Relaxed structures: LaRhSn3

One point defect at a time was put into LaRhSn3: Sn vacancy (9-fold site); La vacancy; B interstitial. The perfect cell has 25 atoms. Its lattice was held, and the atoms relaxed.

LaRhSn3 (I4mm), relaxed in PBEsol:
{"group": "I4mm", "cell": {"a": 4.744, "c": 10.867}, "sites": [["La", "2a", 0, 0, 0.9994], ["Rh", "2a", 0, 0, 0.3318], ["Sn", "2a", 0, 0, 0.5631], ["Sn", "4b", 0, 0.5, 0.2381]]}

A neutral Sn vacancy (9-fold site) in LaRhSn3 (I4mm), 25-atom cell, relaxed in r2SCAN:
{"group": "I4", "cell": {"a": 10.698, "c": 10.96}, "sites": [["La", "2a", 0, 0, 0.6053], ["La", "8c", 0.1037, 0.6989, 0.1018], ["Rh", "2a", 0, 0, 0.26], ["Rh", "8c", 0.0969, 0.7043, 0.7677], ["Sn", "4b", 0, 0.5, 0.3571], ["Sn", "8c", 0.0963, 0.191, 0.8745], ["Sn", "8c", 0.0975, 0.701, 0.5353], ["Sn", "8c", 0.1039, 0.1982, 0.3533]]}

A neutral Sn vacancy (9-fold site) in LaRhSn3 (I4mm), 25-atom cell, relaxed in PBEsol:
{"group": "I4", "cell": {"a": 10.607, "c": 10.867}, "sites": [["La", "2a", 0, 0, 0.6073], ["La", "8c", 0.1035, 0.698, 0.1028], ["Rh", "2a", 0, 0, 0.2499], ["Rh", "8c", 0.0968, 0.7052, 0.7681], ["Sn", "4b", 0, 0.5, 0.3575], ["Sn", "8c", 0.0959, 0.1903, 0.8773], ["Sn", "8c", 0.0974, 0.7022, 0.5351], ["Sn", "8c", 0.1031, 0.197, 0.3513]]}

A neutral La vacancy in LaRhSn3 (I4mm), 25-atom cell, relaxed in r2SCAN:
{"group": "I4", "cell": {"a": 10.698, "c": 10.96}, "sites": [["La", "8c", 0.0972, 0.699, 0.5009], ["Rh", "2a", 0, 0, 0.6568], ["Rh", "8c", 0.1032, 0.6926, 0.171], ["Sn", "2a", 0, 0, 0.4255], ["Sn", "4b", 0, 0.5, 0.2705], ["Sn", "8c", 0.0951, 0.1964, 0.7649], ["Sn", "8c", 0.1007, 0.7127, 0.9421], ["Sn", "8c", 0.1009, 0.2018, 0.252]]}

A neutral La vacancy in LaRhSn3 (I4mm), 25-atom cell, relaxed in PBEsol:
{"group": "I4", "cell": {"a": 10.607, "c": 10.867}, "sites": [["La", "8c", 0.0969, 0.6992, 0.5021], ["Rh", "2a", 0, 0, 0.6554], ["Rh", "8c", 0.1025, 0.6921, 0.1707], ["Sn", "2a", 0, 0, 0.4238], ["Sn", "4b", 0, 0.5, 0.2724], ["Sn", "8c", 0.0949, 0.1966, 0.7642], ["Sn", "8c", 0.1012, 0.7126, 0.9415], ["Sn", "8c", 0.1018, 0.2026, 0.2523]]}

A neutral B interstitial in LaRhSn3 (I4mm), 25-atom cell, relaxed in r2SCAN:
26
Lattice="2.3922 -7.1765 -5.4801 -2.3922 7.1765 -5.4801 7.1765 2.3922 -5.4801" pbc="T T T"
Sn 4.808 2.502 -13.801
Sn 7.175 -0.035 -13.697
La 4.789 0.104 -11.047
La 0 0 -10.889
La 4.796 4.722 -10.778
Sn 7.354 -2.356 -10.3
Sn 2.372 2.334 -10.142
Sn 4.784 -2.392 -9.059
Sn 2.368 -0.109 -8.321
Sn 7.15 -0.013 -8.301
Sn 2.392 4.784 -8.307
Sn 4.786 2.23 -8.236
Sn 0.002 2.427 -8.217
Rh 4.806 4.686 -7.332
Rh -0.022 4.883 -7.332
Rh 4.811 -4.321 -7.211
Rh 4.758 -0.464 -7.211
Rh 0 0 -7.243
B 4.784 -2.392 -6.777
La 2.388 2.288 -5.567
La 2.381 -2.33 -5.298
Sn -0.178 4.749 -4.82
Sn 0 0 -4.692
Sn 4.804 0.058 -4.662
Sn 2.391 0.162 -2.755
Sn 0.027 2.405 -2.821

A neutral B interstitial in LaRhSn3 (I4mm), 25-atom cell, relaxed in PBEsol:
26
Lattice="2.3718 -7.1155 -5.4335 -2.3718 7.1155 -5.4335 7.1155 2.3718 -5.4335" pbc="T T T"
Sn 4.767 2.48 -13.688
Sn 7.101 -0.036 -13.573
La 4.749 0.098 -10.953
La 0 0 -10.813
La 4.746 4.674 -10.697
Sn 7.306 -2.329 -10.207
Sn 2.353 2.309 -10.068
Sn 4.744 -2.372 -8.975
Sn 2.348 -0.108 -8.255
Sn 7.094 -0.015 -8.228
Sn 4.739 2.2 -8.158
Sn 2.372 4.744 -8.25
Sn 0.015 2.408 -8.14
Rh 4.757 4.637 -7.265
Rh -0.013 4.85 -7.265
Rh 4.769 -4.305 -7.163
Rh 4.719 -0.439 -7.163
Rh 0 0 -7.176
B 4.744 -2.372 -6.682
La 2.367 2.274 -5.52
La 2.369 -2.302 -5.263
Sn -0.19 4.701 -4.774
Sn 0 0 -4.645
Sn 4.762 0.063 -4.634
Sn 0.022 2.387 -2.795
Sn 2.376 0.172 -2.725
